Relaxed structures: Fe2Pd3Ni3

Biaxial strain was applied to Fe2Pd3Ni3 in the (001) plane. Positive strain is tensile. The atoms and the rest of the lattice relaxed, so that the only stress is the imposed one.

Fe2Pd3Ni3 (Pmmm), spin-polarized, relaxed in LDA (our DFT code):
{"group": "Pmmm", "cell": {"a": 3.595, "b": 3.668, "c": 7.267}, "sites": [["Fe", "2q", 0, 0, 0.2385], ["Ni", "1b", 0.5, 0, 0], ["Ni", "1e", 0, 0.5, 0], ["Ni", "1g", 0, 0.5, 0.5], ["Pd", "1d", 0.5, 0, 0.5], ["Pd", "2t", 0.5, 0.5, 0.2411]]}

Fe2Pd3Ni3 (Pmmm), spin-polarized, relaxed in r2SCAN+rVV10 (our DFT code):
{"group": "Pmmm", "cell": {"a": 3.643, "b": 3.726, "c": 7.393}, "sites": [["Fe", "2q", 0, 0, 0.239], ["Ni", "1b", 0.5, 0, 0], ["Ni", "1e", 0, 0.5, 0], ["Ni", "1g", 0, 0.5, 0.5], ["Pd", "1d", 0.5, 0, 0.5], ["Pd", "2t", 0.5, 0.5, 0.241]]}

Fe2Pd3Ni3 (Pmmm), -1% biaxial strain in the (001) plane, spin-polarized, relaxed in PBEsol (VASP):
{"group": "Pmmm", "cell": {"a": 3.598, "b": 3.67, "c": 7.427}, "sites": [["Fe", "2q", 0, 0, 0.2392], ["Ni", "1b", 0.5, 0, 0], ["Ni", "1e", 0, 0.5, 0], ["Ni", "1g", 0, 0.5, 0.5], ["Pd", "1d", 0.5, 0, 0.5], ["Pd", "2t", 0.5, 0.5, 0.2413]]}

Fe2Pd3Ni3 (Pmmm), -1% biaxial strain in the (001) plane, spin-polarized, relaxed in LDA (our DFT code):
{"group": "Pmmm", "cell": {"a": 3.56, "b": 3.631, "c": 7.353}, "sites": [["Fe", "2q", 0, 0, 0.2385], ["Ni", "1b", 0.5, 0, 0], ["Ni", "1e", 0, 0.5, 0], ["Ni", "1g", 0, 0.5, 0.5], ["Pd", "1d", 0.5, 0, 0.5], ["Pd", "2t", 0.5, 0.5, 0.2412]]}

Fe2Pd3Ni3 (Pmmm), -1% biaxial strain in the (001) plane, spin-polarized, relaxed in r2SCAN+rVV10 (our DFT code):
{"group": "Pmmm", "cell": {"a": 3.607, "b": 3.688, "c": 7.478}, "sites": [["Fe", "2q", 0, 0, 0.2392], ["Ni", "1b", 0.5, 0, 0], ["Ni", "1e", 0, 0.5, 0], ["Ni", "1g", 0, 0.5, 0.5], ["Pd", "1d", 0.5, 0, 0.5], ["Pd", "2t", 0.5, 0.5, 0.2412]]}

Fe2Pd3Ni3 (Pmmm), -2% biaxial strain in the (001) plane, spin-polarized, relaxed in PBEsol (VASP):
{"group": "Pmmm", "cell": {"a": 3.562, "b": 3.633, "c": 7.514}, "sites": [["Fe", "2q", 0, 0, 0.2394], ["Ni", "1b", 0.5, 0, 0], ["Ni", "1e", 0, 0.5, 0], ["Ni", "1g", 0, 0.5, 0.5], ["Pd", "1d", 0.5, 0, 0.5], ["Pd", "2t", 0.5, 0.5, 0.2415]]}

Fe2Pd3Ni3 (Pmmm), -2% biaxial strain in the (001) plane, spin-polarized, relaxed in LDA (our DFT code):
{"group": "Pmmm", "cell": {"a": 3.524, "b": 3.595, "c": 7.44}, "sites": [["Fe", "2q", 0, 0, 0.2387], ["Ni", "1b", 0.5, 0, 0], ["Ni", "1e", 0, 0.5, 0], ["Ni", "1g", 0, 0.5, 0.5], ["Pd", "1d", 0.5, 0, 0.5], ["Pd", "2t", 0.5, 0.5, 0.2414]]}

Fe2Pd3Ni3 (Pmmm), -2% biaxial strain in the (001) plane, spin-polarized, relaxed in r2SCAN+rVV10 (our DFT code):
{"group": "Pmmm", "cell": {"a": 3.57, "b": 3.651, "c": 7.567}, "sites": [["Fe", "2q", 0, 0, 0.2394], ["Ni", "1b", 0.5, 0, 0], ["Ni", "1e", 0, 0.5, 0], ["Ni", "1g", 0, 0.5, 0.5], ["Pd", "1d", 0.5, 0, 0.5], ["Pd", "2t", 0.5, 0.5, 0.2413]]}

Fe2Pd3Ni3 (Pmmm), -3% biaxial strain in the (001) plane, spin-polarized, relaxed in PBEsol (VASP):
{"group": "Pmmm", "cell": {"a": 3.525, "b": 3.596, "c": 7.599}, "sites": [["Fe", "2q", 0, 0, 0.2395], ["Ni", "1b", 0.5, 0, 0], ["Ni", "1e", 0, 0.5, 0], ["Ni", "1g", 0, 0.5, 0.5], ["Pd", "1d", 0.5, 0, 0.5], ["Pd", "2t", 0.5, 0.5, 0.2416]]}

Fe2Pd3Ni3 (Pmmm), -3% biaxial strain in the (001) plane, spin-polarized, relaxed in LDA (our DFT code):
{"group": "Pmmm", "cell": {"a": 3.488, "b": 3.558, "c": 7.526}, "sites": [["Fe", "2q", 0, 0, 0.2388], ["Ni", "1b", 0.5, 0, 0], ["Ni", "1e", 0, 0.5, 0], ["Ni", "1g", 0, 0.5, 0.5], ["Pd", "1d", 0.5, 0, 0.5], ["Pd", "2t", 0.5, 0.5, 0.2415]]}

Fe2Pd3Ni3 (Pmmm), -3% biaxial strain in the (001) plane, spin-polarized, relaxed in r2SCAN+rVV10 (our DFT code):
{"group": "Pmmm", "cell": {"a": 3.534, "b": 3.614, "c": 7.651}, "sites": [["Fe", "2q", 0, 0, 0.2396], ["Ni", "1b", 0.5, 0, 0], ["Ni", "1e", 0, 0.5, 0], ["Ni", "1g", 0, 0.5, 0.5], ["Pd", "1d", 0.5, 0, 0.5], ["Pd", "2t", 0.5, 0.5, 0.2413]]}

Fe2Pd3Ni3 (Pmmm), -3% biaxial strain in the (001) plane, other dimensions held, spin-polarized, relaxed in PBEsol (VASP):
{"group": "Pmmm", "cell": {"a": 3.525, "b": 3.596, "c": 7.341}, "sites": [["Fe", "2q", 0, 0, 0.2392], ["Ni", "1b", 0.5, 0, 0], ["Ni", "1e", 0, 0.5, 0], ["Ni", "1g", 0, 0.5, 0.5], ["Pd", "1d", 0.5, 0, 0.5], ["Pd", "2t", 0.5, 0.5, 0.2414]]}

Fe2Pd3Ni3 (Pmmm), -3% biaxial strain in the (001) plane, other dimensions held, spin-polarized, relaxed in LDA (our DFT code):
{"group": "Pmmm", "cell": {"a": 3.488, "b": 3.558, "c": 7.266}, "sites": [["Fe", "2q", 0, 0, 0.2386], ["Ni", "1b", 0.5, 0, 0], ["Ni", "1e", 0, 0.5, 0], ["Ni", "1g", 0, 0.5, 0.5], ["Pd", "1d", 0.5, 0, 0.5], ["Pd", "2t", 0.5, 0.5, 0.2413]]}

Fe2Pd3Ni3 (Pmmm), -3% biaxial strain in the (001) plane, other dimensions held, spin-polarized, relaxed in r2SCAN+rVV10 (our DFT code):
{"group": "Pmmm", "cell": {"a": 3.534, "b": 3.614, "c": 7.393}, "sites": [["Fe", "2q", 0, 0, 0.2391], ["Ni", "1b", 0.5, 0, 0], ["Ni", "1e", 0, 0.5, 0], ["Ni", "1g", 0, 0.5, 0.5], ["Pd", "1d", 0.5, 0, 0.5], ["Pd", "2t", 0.5, 0.5, 0.2413]]}
